Relaxed structures: SrNi6P2

One point defect at a time was put into SrNi6P2: Ni vacancy (12-fold site); Ni interstitial. The perfect cell has 36 atoms. Its lattice was held, and the atoms relaxed.

A neutral Ni vacancy (12-fold site) in SrNi6P2 (P4/mmm), 36-atom cell, spin-polarized, relaxed in r2SCAN:
{"group": "I4/mmm", "cell": {"a": 7.632, "c": 17.282}, "sites": [["Ni", "2b", 0, 0, 0.5], ["Ni", "4c", 0, 0.5, 0], ["Ni", "8h", 0.2412, 0.2412, 0.5], ["Ni", "16n", 0, 0.2403, 0.0819], ["Ni", "16n", 0, 0.249, 0.4099], ["P", "16m", 0.2459, 0.2459, 0.1463], ["Sr", "4d", 0, 0.5, 0.25], ["Sr", "4e", 0, 0, 0.2507]]}

A neutral Ni vacancy (12-fold site) in SrNi6P2 (P4/mmm), 36-atom cell, spin-polarized, relaxed in PBEsol:
{"group": "I4/mmm", "cell": {"a": 7.591, "c": 17.012}, "sites": [["Ni", "2b", 0, 0, 0.5], ["Ni", "4c", 0, 0.5, 0], ["Ni", "8h", 0.2398, 0.2398, 0.5], ["Ni", "16n", 0, 0.2393, 0.0831], ["Ni", "16n", 0, 0.2503, 0.4081], ["P", "16m", 0.2458, 0.2458, 0.1489], ["Sr", "4d", 0, 0.5, 0.25], ["Sr", "4e", 0, 0, 0.2503]]}

A neutral Ni interstitial in SrNi6P2 (P4/mmm), 36-atom cell, spin-polarized, relaxed in r2SCAN:
{"group": "Imm2", "cell": {"a": 7.632, "b": 17.282, "c": 7.632}, "sites": [["Ni", "2b", 0, 0.5, 0.0622], ["Ni", "4d", 0, 0.1577, 0.2555], ["Ni", "4d", 0, 0.1661, 0.7499], ["Ni", "4d", 0, 0.2499, 0.01], ["Ni", "4d", 0, 0.2512, 0.4873], ["Ni", "4d", 0, 0.3297, 0.7404], ["Ni", "4d", 0, 0.3468, 0.2526], ["Ni", "8e", 0.2419, 0.2516, 0.2527], ["Ni", "8e", 0.2442, 0.1639, 0.5021], ["Ni", "8e", 0.2467, 0.3385, 0.5047], ["P", "4d", 0, 0.1002, 0.5072], ["P", "4d", 0, 0.1056, 0.0015], ["P", "4d", 0, 0.3865, 0.9844], ["P", "4d", 0, 0.4019, 0.5067], ["Sr", "4c", 0.2255, 0, 0.7751], ["Sr", "4c", 0.2463, 0, 0.255]]}

A neutral Ni interstitial in SrNi6P2 (P4/mmm), 36-atom cell, spin-polarized, relaxed in PBEsol:
{"group": "Imm2", "cell": {"a": 7.591, "b": 17.012, "c": 7.591}, "sites": [["Ni", "2b", 0, 0.5, 0.0802], ["Ni", "4d", 0, 0.1565, 0.2559], ["Ni", "4d", 0, 0.1656, 0.7493], ["Ni", "4d", 0, 0.25, 0.0098], ["Ni", "4d", 0, 0.2518, 0.4849], ["Ni", "4d", 0, 0.331, 0.738], ["Ni", "4d", 0, 0.3505, 0.2506], ["Ni", "8e", 0.241, 0.2516, 0.2526], ["Ni", "8e", 0.2432, 0.1622, 0.502], ["Ni", "8e", 0.247, 0.3401, 0.5052], ["P", "4d", 0, 0.0972, 0.5074], ["P", "4d", 0, 0.1034, 0.0018], ["P", "4d", 0, 0.3881, 0.9809], ["P", "4d", 0, 0.4053, 0.5054], ["Sr", "4c", 0.2207, 0, 0.7756], ["Sr", "4c", 0.2484, 0, 0.2566]]}
